Relaxed structures: RuIr

In RuIr, one Ir atom in 16 was replaced by Ni, Pt or Au. All runs used one cell of 32 atoms, in which the atoms and the lattice relaxed.

RuIr (I41/amd), relaxed in r2SCAN (VASP):
{"group": "I4_1/amd", "origin": 2, "cell": {"a": 3.82, "c": 7.633}, "sites": [["Ir", "4b", 0, 0.25, 0.375], ["Ru", "4a", 0, 0.25, 0.875]]}

RuIr (I41/amd), relaxed in BEEF-vdW (VASP):
{"group": "I4_1/amd", "origin": 2, "cell": {"a": 3.851, "c": 7.696}, "sites": [["Ir", "4b", 0, 0.25, 0.375], ["Ru", "4a", 0, 0.25, 0.875]]}

Ni substituting for Ir in RuIr (I41/amd), 1 in 16, relaxed in r2SCAN (VASP):
{"group": "P-4m2", "cell": {"a": 7.622, "c": 7.617}, "sites": [["Ir", "1b", 0.5, 0.5, 0], ["Ir", "2g", 0, 0.5, 0.0004], ["Ir", "4i", 0.25, 0.25, 0.5], ["Ir", "4j", 0, 0.2482, 0.2481], ["Ir", "4k", 0.2505, 0.5, 0.75], ["Ni", "1a", 0, 0, 0], ["Ru", "1c", 0.5, 0.5, 0.5], ["Ru", "1d", 0, 0, 0.5], ["Ru", "2g", 0, 0.5, 0.5009], ["Ru", "4h", 0.2487, 0.2487, 0], ["Ru", "4j", 0, 0.2492, 0.7509], ["Ru", "4k", 0.2497, 0.5, 0.2501]]}

Ni substituting for Ir in RuIr (I41/amd), 1 in 16, relaxed in PBEsol (VASP):
{"group": "P-4m2", "cell": {"a": 7.58, "c": 7.578}, "sites": [["Ir", "1b", 0.5, 0.5, 0], ["Ir", "2g", 0, 0.5, 0.0003], ["Ir", "4i", 0.25, 0.25, 0.5], ["Ir", "4j", 0, 0.2484, 0.2483], ["Ir", "4k", 0.2504, 0.5, 0.75], ["Ni", "1a", 0, 0, 0], ["Ru", "1c", 0.5, 0.5, 0.5], ["Ru", "1d", 0, 0, 0.5], ["Ru", "2g", 0, 0.5, 0.5006], ["Ru", "4h", 0.2487, 0.2487, 0], ["Ru", "4j", 0, 0.2492, 0.7509], ["Ru", "4k", 0.2497, 0.5, 0.2501]]}

Ni substituting for Ir in RuIr (I41/amd), 1 in 16, relaxed in BEEF-vdW (VASP):
{"group": "P-4m2", "cell": {"a": 7.685, "c": 7.681}, "sites": [["Ir", "1b", 0.5, 0.5, 0], ["Ir", "2g", 0, 0.5, 0.0003], ["Ir", "4i", 0.25, 0.25, 0.5], ["Ir", "4j", 0, 0.2485, 0.2484], ["Ir", "4k", 0.2504, 0.5, 0.75], ["Ni", "1a", 0, 0, 0], ["Ru", "1c", 0.5, 0.5, 0.5], ["Ru", "1d", 0, 0, 0.5], ["Ru", "2g", 0, 0.5, 0.5007], ["Ru", "4h", 0.2488, 0.2488, 0], ["Ru", "4j", 0, 0.2494, 0.7507], ["Ru", "4k", 0.2497, 0.5, 0.25]]}

Pt substituting for Ir in RuIr (I41/amd), 1 in 16, relaxed in r2SCAN (VASP):
{"group": "P-4m2", "cell": {"a": 7.644, "c": 7.639}, "sites": [["Ir", "1b", 0.5, 0.5, 0], ["Ir", "2g", 0, 0.5, 0.0002], ["Ir", "4i", 0.25, 0.25, 0.5], ["Ir", "4j", 0, 0.2516, 0.2513], ["Ir", "4k", 0.2499, 0.5, 0.7501], ["Pt", "1a", 0, 0, 0], ["Ru", "1c", 0.5, 0.5, 0.5], ["Ru", "1d", 0, 0, 0.5], ["Ru", "2g", 0, 0.5, 0.5006], ["Ru", "4h", 0.2514, 0.2514, 0], ["Ru", "4j", 0, 0.2515, 0.7484], ["Ru", "4k", 0.2499, 0.5, 0.2498]]}

Pt substituting for Ir in RuIr (I41/amd), 1 in 16, relaxed in PBEsol (VASP):
{"group": "P-4m2", "cell": {"a": 7.6, "c": 7.599}, "sites": [["Ir", "1b", 0.5, 0.5, 0], ["Ir", "2g", 0, 0.5, 0.0001], ["Ir", "4i", 0.25, 0.25, 0.5], ["Ir", "4j", 0, 0.2514, 0.2512], ["Ir", "4k", 0.25, 0.5, 0.75], ["Pt", "1a", 0, 0, 0], ["Ru", "1c", 0.5, 0.5, 0.5], ["Ru", "1d", 0, 0, 0.5], ["Ru", "2g", 0, 0.5, 0.5004], ["Ru", "4h", 0.2512, 0.2512, 0], ["Ru", "4j", 0, 0.2513, 0.7486], ["Ru", "4k", 0.2499, 0.5, 0.2498]]}

Pt substituting for Ir in RuIr (I41/amd), 1 in 16, relaxed in BEEF-vdW (VASP):
{"group": "P-4m2", "cell": {"a": 7.707, "c": 7.702}, "sites": [["Ir", "1b", 0.5, 0.5, 0], ["Ir", "2g", 0, 0.5, 0.0001], ["Ir", "4i", 0.25, 0.25, 0.5], ["Ir", "4j", 0, 0.2517, 0.2514], ["Ir", "4k", 0.25, 0.5, 0.7501], ["Pt", "1a", 0, 0, 0], ["Ru", "1c", 0.5, 0.5, 0.5], ["Ru", "1d", 0, 0, 0.5], ["Ru", "2g", 0, 0.5, 0.5005], ["Ru", "4h", 0.2514, 0.2514, 0], ["Ru", "4j", 0, 0.2515, 0.7484], ["Ru", "4k", 0.2499, 0.5, 0.2498]]}

Au substituting for Ir in RuIr (I41/amd), 1 in 16, relaxed in r2SCAN (VASP):
{"group": "P-4m2", "cell": {"a": 7.652, "c": 7.654}, "sites": [["Au", "1a", 0, 0, 0], ["Ir", "1b", 0.5, 0.5, 0], ["Ir", "2g", 0, 0.5, 0.0004], ["Ir", "4i", 0.25, 0.25, 0.5], ["Ir", "4j", 0, 0.254, 0.2536], ["Ir", "4k", 0.2501, 0.5, 0.7502], ["Ru", "1c", 0.5, 0.5, 0.5], ["Ru", "1d", 0, 0, 0.5], ["Ru", "2g", 0, 0.5, 0.5016], ["Ru", "4h", 0.2532, 0.2532, 0], ["Ru", "4j", 0, 0.2539, 0.7458], ["Ru", "4k", 0.2498, 0.5, 0.2494]]}

Au substituting for Ir in RuIr (I41/amd), 1 in 16, relaxed in PBEsol (VASP):
{"group": "P-4m2", "cell": {"a": 7.609, "c": 7.612}, "sites": [["Au", "1a", 0, 0, 0], ["Ir", "1b", 0.5, 0.5, 0], ["Ir", "2g", 0, 0.5, 0.0003], ["Ir", "4i", 0.2501, 0.2501, 0.5], ["Ir", "4j", 0, 0.2537, 0.2533], ["Ir", "4k", 0.2502, 0.5, 0.7501], ["Ru", "1c", 0.5, 0.5, 0.5], ["Ru", "1d", 0, 0, 0.5], ["Ru", "2g", 0, 0.5, 0.5013], ["Ru", "4h", 0.2529, 0.2529, 0], ["Ru", "4j", 0, 0.2535, 0.7463], ["Ru", "4k", 0.2499, 0.5, 0.2496]]}

Au substituting for Ir in RuIr (I41/amd), 1 in 16, relaxed in BEEF-vdW (VASP):
{"group": "P-4m2", "cell": {"a": 7.717, "c": 7.719}, "sites": [["Au", "1a", 0, 0, 0], ["Ir", "1b", 0.5, 0.5, 0], ["Ir", "2g", 0, 0.5, 0.0004], ["Ir", "4i", 0.2501, 0.2501, 0.5], ["Ir", "4j", 0, 0.2542, 0.2539], ["Ir", "4k", 0.2502, 0.5, 0.7502], ["Ru", "1c", 0.5, 0.5, 0.5], ["Ru", "1d", 0, 0, 0.5], ["Ru", "2g", 0, 0.5, 0.5015], ["Ru", "4h", 0.2534, 0.2534, 0], ["Ru", "4j", 0, 0.254, 0.7457], ["Ru", "4k", 0.2499, 0.5, 0.2495]]}
